Relaxed structures: Rb2ScInCl6

One point defect at a time was put into Rb2ScInCl6: Cl vacancy; Cl interstitial. The perfect cell has 30 atoms. Its lattice was held, and the atoms relaxed.

A neutral Cl vacancy in Rb2ScInCl6 (R-3), 30-atom cell, spin-polarized, relaxed in HSE06:
29
Lattice="3.9551 -6.8505 0 7.9103 0 0 0 0 18.1872" pbc="T T T"
Sc 7.867 -0.119 0.028
Cl 3.051 -4.929 1.216
Rb 7.609 -4.559 1.234
Cl 6.173 -1.481 1.3
Cl 1.644 -0.364 1.893
In 3.383 -2.455 3.203
Cl 8.567 -3.489 4.182
Rb 7.288 -0.15 4.371
Cl 3.596 -0.065 5.199
Cl 5.173 -4.278 5.626
Sc 7.62 -4.61 6.235
Cl 9.614 -5.352 7.436
Cl 7.619 -2.497 7.488
Rb 4.544 -1.651 8.01
In 5.247 -5.988 8.183
Rb 8.439 -4.182 10.418
Cl 4.912 -3.92 10.447
Cl 2.316 -1.432 10.594
Cl 5.644 -0.481 11.02
Sc 4.182 -2.148 12.094
Cl 2.648 -3.843 13.189
Rb 0.132 -0.035 13.321
Cl 6.06 -2.842 13.6
Cl 3.398 -0.493 13.81
In 8.133 -4.702 15.095
Cl 10.201 -6.656 16.359
Rb 4.148 -2.487 16.488
Cl 5.567 -5.537 16.963
Cl 8.751 -2.2 17.172

A neutral Cl vacancy in Rb2ScInCl6 (R-3), 30-atom cell, spin-polarized, relaxed in PBEsol:
29
Lattice="3.8888 -6.7356 0 7.7776 0 0 0 0 17.6214" pbc="T T T"
Sc 7.732 -0.138 0.03
Cl 3.029 -4.831 1.219
Rb 7.501 -4.524 1.206
Cl 6.051 -1.479 1.313
Cl 1.661 -0.398 1.832
In 3.427 -2.421 3.116
Cl 8.478 -3.325 4.046
Rb 7.204 -0.121 4.292
Cl 7.472 -6.735 4.964
Cl 5.105 -4.143 5.44
Sc 7.546 -4.472 6.047
Cl 9.497 -5.252 7.256
Cl 7.506 -2.405 7.335
Rb 4.418 -1.632 7.706
In 5.14 -5.909 7.921
Cl 4.753 -3.924 10.064
Rb 8.217 -4.127 10.167
Cl 2.223 -1.386 10.223
Cl 5.565 -0.497 10.614
Sc 4.088 -2.12 11.689
Cl 2.567 -3.788 12.822
Rb 0.119 -0.042 12.932
Cl 5.977 -2.835 13.157
Cl 3.345 -0.474 13.391
In 7.977 -4.61 14.641
Cl 9.975 -6.552 15.843
Rb 4.061 -2.476 15.982
Cl 5.469 -5.466 16.367
Cl 8.571 -2.212 16.592

A neutral Cl vacancy in Rb2ScInCl6 (R-3), 30-atom cell, spin-polarized, relaxed in r2SCAN:
29
Lattice="3.9424 -6.8284 0 7.8848 0 0 0 0 17.6653" pbc="T T T"
Sc 7.822 -0.135 0.013
Cl 3.012 -4.879 1.128
Rb 7.553 -4.572 1.255
Cl 6.118 -1.478 1.294
Cl 1.613 -0.343 1.881
In 3.392 -2.421 3.076
Cl 8.58 -3.303 4.084
Rb 7.214 -0.102 4.344
Cl 7.649 -6.773 4.907
Cl 5.189 -4.215 5.426
Sc 7.642 -4.525 6.085
Cl 9.634 -5.281 7.278
Cl 7.545 -2.465 7.407
Rb 4.411 -1.684 7.688
In 5.258 -5.971 7.912
Cl 4.814 -3.993 10.077
Rb 8.315 -4.198 10.268
Cl 2.269 -1.448 10.288
Cl 5.648 -0.529 10.616
Sc 4.182 -2.164 11.727
Cl 2.674 -3.845 12.903
Rb 0.182 -0.053 12.947
Cl 6.109 -2.897 13.157
Cl 3.45 -0.489 13.43
In 8.14 -4.699 14.712
Cl 10.146 -6.708 15.818
Rb 4.126 -2.541 16.038
Cl 5.54 -5.566 16.392
Cl 8.719 -2.23 16.675

A neutral Cl vacancy in Rb2ScInCl6 (R-3), 30-atom cell, spin-polarized, relaxed in r2SCAN+D3(BJ)-ATM:
29
Lattice="3.9286 -6.8046 0 7.8572 0 0 0 0 17.3528" pbc="T T T"
Sc 7.799 -0.13 0.008
Cl 2.943 -4.861 1.081
Rb 7.483 -4.542 1.335
Cl 6.068 -1.471 1.263
Cl 1.568 -0.291 1.91
In 3.392 -2.389 2.972
Cl 8.586 -3.197 4.072
Rb 7.15 -0.057 4.301
Cl 7.689 -6.695 4.764
Cl 5.191 -4.194 5.262
Sc 7.628 -4.483 6.008
Cl 9.625 -5.223 7.19
Cl 7.454 -2.47 7.373
Rb 4.307 -1.755 7.48
In 5.238 -5.997 7.744
Cl 4.74 -4.066 9.895
Cl 2.233 -1.485 10.078
Rb 8.236 -4.237 10.17
Cl 5.624 -0.578 10.337
Sc 4.173 -2.174 11.504
Rb 0.216 -0.024 12.599
Cl 2.675 -3.818 12.736
Cl 6.124 -2.899 12.898
Cl 3.465 -0.453 13.156
In 8.149 -4.677 14.53
Cl 10.173 -6.734 15.451
Rb 4.139 -2.531 15.755
Cl 5.543 -5.533 16.112
Cl 8.748 -2.23 16.439

A neutral Cl interstitial in Rb2ScInCl6 (R-3), 30-atom cell, spin-polarized, relaxed in HSE06:
31
Lattice="3.9551 -6.8505 0 7.9103 0 0 0 0 18.1872" pbc="T T T"
Sc 4.023 -6.77 0.103
Cl 6.595 -1.785 0.961
Cl 2.115 -0.712 1.289
Rb 7.948 -4.764 1.783
Cl 3.353 -5.375 2.005
In 4.067 -2.512 2.944
Cl 8.561 -6.698 4.626
Cl 6.014 -4.23 4.566
Cl 9.416 -3.188 4.624
Rb 7.973 -0.111 5.111
Sc 7.991 -4.709 6.074
Rb 4.002 -2.427 7.171
Cl 6.507 -6.161 7.428
Cl 7.371 -2.722 7.432
Cl 9.973 -5.222 7.475
Cl 2.014 -2.102 9.899
Cl 5.22 -1.254 10.096
Rb 7.916 -4.869 10.182
In 7.856 -0.41 10.191
Cl 4.559 -4.626 10.714
Sc 3.679 -2.369 11.833
Cl 7.649 -1.279 12.441
Cl 3.151 -0.192 12.722
Cl 9.916 -3.902 12.846
Cl 5.058 -2.791 13.829
Rb 4.252 -5.805 14.344
In 7.863 -3.87 14.975
Cl 8.71 -1.458 16.348
Cl 9.978 -5.925 16.929
Rb 4.095 -1.784 16.879
Cl 5.425 -4.94 17.3

A neutral Cl interstitial in Rb2ScInCl6 (R-3), 30-atom cell, spin-polarized, relaxed in PBEsol:
31
Lattice="3.8888 -6.7356 0 7.7776 0 0 0 0 17.6214" pbc="T T T"
Sc 3.927 -6.577 0.112
Cl 6.425 -1.648 1.082
Cl 2.024 -0.61 1.404
Rb 7.8 -4.591 1.653
Cl 3.268 -5.101 1.938
In 4.006 -2.354 2.885
Cl 8.451 -6.518 4.436
Cl 5.933 -4.062 4.436
Cl 9.3 -3.064 4.518
Rb 0.109 -0.056 4.83
Sc 7.889 -4.594 5.924
Rb 3.984 -2.389 6.88
Cl 6.382 -6.055 7.213
Cl 9.855 -5.165 7.291
Cl 7.276 -2.602 7.301
Cl 2.031 -2.188 9.515
Cl 5.118 -1.212 9.745
In 7.737 -0.537 9.785
Rb 7.797 -4.829 9.908
Cl 4.57 -4.603 10.374
Sc 3.629 -2.417 11.456
Cl 7.514 -1.564 12.05
Cl 3.023 -0.246 12.303
Cl 9.787 -4.032 12.383
Cl 4.863 -2.768 13.539
Rb 4.202 -5.844 13.83
In 7.64 -3.685 14.29
Cl 8.531 -1.49 15.926
Cl 9.787 -5.797 16.36
Rb 3.979 -1.756 16.479
Cl 5.394 -4.847 16.714

A neutral Cl interstitial in Rb2ScInCl6 (R-3), 30-atom cell, spin-polarized, relaxed in r2SCAN:
31
Lattice="3.9424 -6.8284 0 7.8848 0 0 0 0 17.6653" pbc="T T T"
Sc 3.966 -6.765 0.113
Cl 6.52 -1.809 0.95
Cl 2.049 -0.738 1.326
Rb 7.901 -4.782 1.681
Cl 3.28 -5.392 2.03
In 4.044 -2.564 2.816
Cl 5.992 -4.214 4.443
Cl 8.501 -6.724 4.507
Cl 9.398 -3.217 4.485
Rb 7.973 -0.162 4.926
Sc 7.972 -4.726 5.943
Rb 4.024 -2.47 6.925
Cl 6.457 -6.129 7.308
Cl 9.966 -5.24 7.325
Cl 7.369 -2.685 7.288
Cl 2.066 -2.12 9.561
Cl 5.179 -1.109 9.738
In 7.838 -0.402 9.663
Rb 7.9 -4.746 10.045
Cl 4.543 -4.573 10.375
Sc 3.718 -2.314 11.475
Cl 7.68 -1.268 11.929
Cl 3.188 -0.166 12.47
Cl 9.926 -3.782 12.608
Cl 5.188 -2.773 13.415
Rb 4.261 -5.783 13.849
In 7.816 -3.948 14.601
Cl 8.626 -1.464 15.836
Rb 4.02 -1.764 16.32
Cl 9.898 -5.881 16.433
Cl 5.372 -4.914 16.841

A neutral Cl interstitial in Rb2ScInCl6 (R-3), 30-atom cell, spin-polarized, relaxed in r2SCAN+D3(BJ)-ATM:
31
Lattice="3.9286 -6.8046 0 7.8572 0 0 0 0 17.3528" pbc="T T T"
Sc 3.934 -6.743 0.115
Cl 6.474 -1.803 0.96
Cl 2.021 -0.71 1.348
Rb 7.864 -4.752 1.619
Cl 3.229 -5.36 2.014
In 4.024 -2.548 2.744
Cl 8.471 -6.699 4.424
Cl 5.966 -4.193 4.366
Cl 9.345 -3.183 4.406
Rb 0.099 -0.161 4.824
Sc 7.947 -4.709 5.852
Rb 4.026 -2.472 6.782
Cl 6.427 -6.096 7.217
Cl 9.949 -5.213 7.215
Cl 7.333 -2.646 7.206
Cl 2.093 -2.142 9.367
In 7.808 -0.432 9.371
Cl 5.139 -1.029 9.543
Rb 7.871 -4.697 9.955
Cl 4.542 -4.541 10.17
Sc 3.738 -2.313 11.266
Cl 7.676 -1.297 11.64
Cl 3.216 -0.185 12.34
Cl 9.92 -3.742 12.449
Cl 5.242 -2.799 13.174
Rb 4.251 -5.795 13.556
In 7.785 -4.018 14.383
Cl 8.574 -1.477 15.556
Rb 3.972 -1.751 15.97
Cl 9.838 -5.869 16.122
Cl 5.325 -4.881 16.542
